Relaxed structures: Sc2AgCuCl8

In Sc2AgCuCl8, every Sc atom was replaced by Al, Y or In. Each began in the structure of Sc2AgCuCl8, and the atoms and the lattice relaxed within its symmetry.

Sc2AgCuCl8 (P-4), relaxed in PBEsol (Quantum ESPRESSO):
{"group": "P-4", "cell": {"a": 5.572, "c": 10.596}, "sites": [["Ag", "1a", 0, 0, 0], ["Cl", "4h", 0.2412, 0.2436, 0.3829], ["Cl", "4h", 0.2569, 0.7277, 0.1347], ["Cu", "1b", 0, 0, 0.5], ["Sc", "2g", 0, 0.5, 0.2612]]}

In2AgCuCl8 (P-4), held on the lattice of Sc2AgCuCl8, relaxed in PBEsol (Quantum ESPRESSO):
{"group": "P-4", "cell": {"a": 5.593, "c": 10.606}, "sites": [["Ag", "1a", 0, 0, 0], ["Cl", "4h", 0.2423, 0.2425, 0.3839], ["Cl", "4h", 0.2647, 0.7305, 0.1317], ["Cu", "1b", 0, 0, 0.5], ["In", "2g", 0, 0.5, 0.2582]]}
